Computed properties of K2NCl (P-6m2)

This crystal was modelled from Li2NCl (P-6m2; itself made from LiO by substitution) by replacing Li by K.

Method
We optimised the atoms and lattice with plane-wave PBE in VASP, keeping the symmetry. For comparison we relaxed it with the machine-learned potential PET-MAD-S 1.6.

Computing times, on virtual CPUs of a shared server
Method | k-points | One run
PBE (VASP) | 10×10×3 | 4 min on 1 CPU
SCAN (VASP) | 10×10×3 | 9.8 min on 2 CPUs
PET-MAD-S 1.6 | n/a | under 1 s on 1 CPU
One run is the wall time to compute the 8-atom cell from scratch, at fixed geometry with those k-points, plus any analysis of its bands, orbitals and charges, which differs between methods.

A machine-learned potential finds that this structure, once disturbed, distorts and gains at least 12 meV per atom. The density of states is a broadened average over interpolated bands, and can be 20% or more from the value at the Fermi level itself.

Structure
data_K2NCl
_symmetry_space_group_name_H-M 'P-6m2'
_symmetry_Int_Tables_number 187
_cell_length_a 4.604
_cell_length_b 4.604
_cell_length_c 13.15
_cell_angle_alpha 90
_cell_angle_beta 90
_cell_angle_gamma 120
loop_
_atom_site_label
_atom_site_fract_x
_atom_site_fract_y
_atom_site_fract_z
K1 0.3333 0.6667 0.2807
K2 0.6667 0.3333 0
K3 0 0 0.5
N1 0.6667 0.3333 0.4528
Cl1 0 0 0.1497

Stability
At 0 K, PET-MAD-S 1.6 finds almost no stiffness against one strain.

Properties
Formation energy (eV/atom): PBE gives −0.881, PET-MAD-S 1.6 gives −1.113
Volume per atom (Å³): PBE gives 30.17, PET-MAD-S 1.6 gives 27.44
Density of states at E_F (states/eV per atom): PBE gives 0.75

It has no band gap in PBE, and the states at the Fermi level are mainly N p. In Quantum ESPRESSO, PBE gives a volume per atom of 29.33 Å³.